Relaxed structures: Sc2InAlN4

Films of Sc2InAlN4 with (11-20) faces were cut to different thicknesses. Each has the bulk's composition, and bare surfaces. The in-plane lattice was held at the bulk's, and all atoms relaxed.

The (11-20) surface of Sc2InAlN4 (R-3m), 4.7 Å film, relaxed in PBEsol:
24
Lattice="10.2707 0 0 -0.9611 5.3563 0 0 0 16.1419" pbc="T T F"
In -0.481 2.678 6.343
N 8.881 0.802 6.472
Sc 2.56 1.682 6.526
Sc 6.75 3.674 6.526
N 0.429 4.554 6.472
N 5.859 1.804 6.602
N 3.45 3.552 6.602
Al 5.135 0 6.813
In 0 0 8.071
N 3.774 0.765 8.071
Sc 7.535 1.21 8.071
N 1.306 2.019 8.071
Al 4.655 2.678 8.071
N 8.003 3.337 8.071
Sc 1.774 4.147 8.071
N 5.536 4.591 8.071
Al 5.135 0 9.329
N 5.859 1.804 9.54
N 3.45 3.552 9.54
Sc 2.56 1.682 9.616
Sc 6.75 3.674 9.616
N 8.881 0.802 9.67
N 0.429 4.554 9.67
In -0.481 2.678 9.799

The (11-20) surface of Sc2InAlN4 (R-3m), 6.3 Å film, relaxed in PBEsol:
32
Lattice="10.2707 0 0 -0.9611 5.3563 0 0 0 17.7129" pbc="T T F"
N 8.773 0.611 6.44
In -0.481 2.678 6.43
N 0.537 4.745 6.44
Sc 2.398 1.39 6.56
Sc 6.912 3.967 6.56
N 5.921 1.82 6.664
N 3.389 3.537 6.664
Al 5.135 0 6.975
Al 4.655 2.678 7.777
In 0 0 7.906
N 3.732 0.795 8.003
Sc 7.428 1.291 7.967
N 1.029 2.052 7.958
N 8.281 3.304 7.958
Sc 1.881 4.065 7.967
N 5.578 4.562 8.003
Sc 2.362 1.387 9.746
N 6.058 1.884 9.71
N 3.251 3.473 9.71
Sc 6.948 3.969 9.746
N 8.761 0.626 9.755
In -0.481 2.678 9.807
N 0.549 4.73 9.755
Al 5.135 0 9.936
Al 4.655 2.678 10.738
N 3.869 0.858 11.049
N 5.441 4.498 11.049
Sc 7.393 1.289 11.153
Sc 1.917 4.068 11.153
In 0 0 11.283
N 1.017 2.067 11.273
N 8.292 3.29 11.273

The (11-20) surface of Sc2InAlN4 (R-3m), 7.9 Å film, relaxed in PBEsol:
40
Lattice="10.2707 0 0 -0.9611 5.3563 0 0 0 19.2838" pbc="T T F"
In -0.481 2.678 6.308
N 8.778 0.736 6.405
N 0.532 4.62 6.405
Sc 2.596 1.577 6.564
Sc 6.713 3.78 6.564
N 5.848 1.844 6.702
N 3.461 3.512 6.702
Al 5.135 0 6.965
In 0 0 7.823
N 1.137 2.022 7.94
N 8.173 3.335 7.94
Sc 7.465 1.286 7.99
Sc 1.845 4.071 7.99
N 3.774 0.716 8.119
N 5.535 4.64 8.119
Al 4.655 2.678 8.174
Al 5.135 0 9.642
N 8.853 0.668 9.642
Sc 2.338 1.366 9.642
N 5.904 1.951 9.642
In -0.481 2.678 9.642
N 3.406 3.405 9.642
Sc 6.971 3.991 9.642
N 0.457 4.688 9.642
Al 4.655 2.678 11.11
N 3.774 0.716 11.165
N 5.535 4.64 11.165
Sc 7.465 1.286 11.294
N 1.137 2.022 11.344
N 8.173 3.335 11.344
Sc 1.845 4.071 11.294
In 0 0 11.461
Al 5.135 0 12.319
N 5.848 1.844 12.582
N 3.461 3.512 12.582
Sc 2.596 1.577 12.72
Sc 6.713 3.78 12.72
N 8.778 0.736 12.879
N 0.532 4.62 12.879
In -0.481 2.678 12.976
